Relaxed structures: TiSi6C7

A uniaxial stress strained TiSi6C7 along [0001]. Positive strain is tensile. Indices refer to the conventional cell of the ordered crystal (R3m). The atoms and the rest of the lattice relaxed, so that the only stress is the imposed one.

TiSi6C7 (R3m), -1.5% uniaxial strain along [0001], relaxed in PBEsol (VASP):
{"group": "R3m", "cell": {"a": 3.11, "c": 53.028}, "sites": [["C", "3a", 0, 0, 0.0365], ["C", "3a", 0, 0, 0.2234], ["C", "3a", 0, 0, 0.3232], ["C", "3a", 0, 0, 0.4635], ["C", "3a", 0, 0, 0.6102], ["C", "3a", 0, 0, 0.7499], ["C", "3a", 0, 0, 0.8435], ["Si", "3a", 0, 0, 0.0011], ["Si", "3a", 0, 0, 0.1884], ["Si", "3a", 0, 0, 0.2876], ["Si", "3a", 0, 0, 0.428], ["Si", "3a", 0, 0, 0.7145], ["Si", "3a", 0, 0, 0.8081], ["Ti", "3a", 0, 0, 0.5719]]}

TiSi6C7 (R3m), -0.75% uniaxial strain along [0001], relaxed in PBEsol (VASP):
{"group": "R3m", "cell": {"a": 3.107, "c": 53.432}, "sites": [["C", "3a", 0, 0, 0.1566], ["C", "3a", 0, 0, 0.2501], ["C", "3a", 0, 0, 0.3898], ["C", "3a", 0, 0, 0.5366], ["C", "3a", 0, 0, 0.6768], ["C", "3a", 0, 0, 0.7767], ["C", "3a", 0, 0, 0.9635], ["Si", "3a", 0, 0, 0.1918], ["Si", "3a", 0, 0, 0.2854], ["Si", "3a", 0, 0, 0.5719], ["Si", "3a", 0, 0, 0.7123], ["Si", "3a", 0, 0, 0.8117], ["Si", "3a", 0, 0, 0.9988], ["Ti", "3a", 0, 0, 0.428]]}

TiSi6C7 (R3m), +0.75% uniaxial strain along [0001], relaxed in PBEsol (VASP):
{"group": "R3m", "cell": {"a": 3.101, "c": 54.239}, "sites": [["C", "3a", 0, 0, 0.1567], ["C", "3a", 0, 0, 0.2502], ["C", "3a", 0, 0, 0.3898], ["C", "3a", 0, 0, 0.5367], ["C", "3a", 0, 0, 0.6768], ["C", "3a", 0, 0, 0.777], ["C", "3a", 0, 0, 0.9635], ["Si", "3a", 0, 0, 0.1918], ["Si", "3a", 0, 0, 0.2853], ["Si", "3a", 0, 0, 0.5719], ["Si", "3a", 0, 0, 0.712], ["Si", "3a", 0, 0, 0.8117], ["Si", "3a", 0, 0, 0.9986], ["Ti", "3a", 0, 0, 0.428]]}

TiSi6C7 (R3m), +1.5% uniaxial strain along [0001], relaxed in PBEsol (VASP):
{"group": "R3m", "cell": {"a": 3.098, "c": 54.643}, "sites": [["C", "3a", 0, 0, 0.1568], ["C", "3a", 0, 0, 0.2502], ["C", "3a", 0, 0, 0.3898], ["C", "3a", 0, 0, 0.5367], ["C", "3a", 0, 0, 0.6767], ["C", "3a", 0, 0, 0.7771], ["C", "3a", 0, 0, 0.9635], ["Si", "3a", 0, 0, 0.1918], ["Si", "3a", 0, 0, 0.2852], ["Si", "3a", 0, 0, 0.5719], ["Si", "3a", 0, 0, 0.712], ["Si", "3a", 0, 0, 0.8118], ["Si", "3a", 0, 0, 0.9985], ["Ti", "3a", 0, 0, 0.428]]}

TiSi6C7 (R3m), +1.5% uniaxial strain along [0001], other dimensions held, relaxed in PBEsol (VASP):
{"group": "R3m", "cell": {"a": 3.104, "c": 54.643}, "sites": [["C", "3a", 0, 0, 0.1568], ["C", "3a", 0, 0, 0.2502], ["C", "3a", 0, 0, 0.3898], ["C", "3a", 0, 0, 0.5367], ["C", "3a", 0, 0, 0.6767], ["C", "3a", 0, 0, 0.777], ["C", "3a", 0, 0, 0.9635], ["Si", "3a", 0, 0, 0.1918], ["Si", "3a", 0, 0, 0.2852], ["Si", "3a", 0, 0, 0.5719], ["Si", "3a", 0, 0, 0.712], ["Si", "3a", 0, 0, 0.8118], ["Si", "3a", 0, 0, 0.9985], ["Ti", "3a", 0, 0, 0.428]]}
